AgCu11Al4 (P-4m2)

The starting structure is that of Cu3Al (Fm-3m), with 1/12 of the Cu replaced by Ag in one ordered arrangement.

PBE: plane-wave DFT (GPAW), gave the structure
PET-OMAD-S: machine-learned potential, relaxed for itself

Computing times, on virtual CPUs of a shared server
Method | k-points | One run
PBE (GPAW) | 9×9×2 | 95 s on 6 CPUs
PET-OMAD-S | n/a | under 1 s on 1 CPU
One run is the wall time to compute the 16-atom cell from scratch, at fixed geometry with those k-points, plus any analysis of its bands, orbitals and charges, which differs between methods.

The density of states is a broadened average over interpolated bands, and can be 20% or more from the value at the Fermi level itself. The k-mesh alone can make changes of about 3% in the density of states, so its trend here is hardly resolved.

The crystal is tetragonal (P-4m2). Its primitive cell in extended XYZ format, in Å:
16
Lattice="-3.6892 0 0 0 -3.6892 0 0 0 15.2848" pbc="T T T"
Al -1.845 0 13.417
Al 0 -1.845 1.868
Al -1.845 0 5.6
Al 0 -1.845 9.685
Cu -1.845 0 1.869
Cu -1.845 -1.845 0
Cu -1.845 -1.845 3.742
Cu 0 -1.845 5.596
Cu 0 0 3.737
Cu -1.845 0 9.689
Cu -1.845 -1.845 7.642
Cu -1.845 -1.845 11.543
Cu 0 -1.845 13.415
Cu 0 0 11.548
Cu 0 0 0
Ag 0 0 7.642

Property | Method and value
Formation energy (eV/atom) | PBE gives −0.160, PET-OMAD-S gives −0.172
Volume per atom (Å³) | PBE gives 13.00, PET-OMAD-S gives 12.31
Bulk modulus (GPa) | PET-OMAD-S gives 131
Density of states within 0.4 eV of E_F (states/eV per atom) | PBE gives 0.30

It has no band gap in PBE, and the states at the Fermi level are mainly Cu d and Cu p.

At 0 K, PET-OMAD-S finds no imaginary vibration in a supercell of 64 atoms.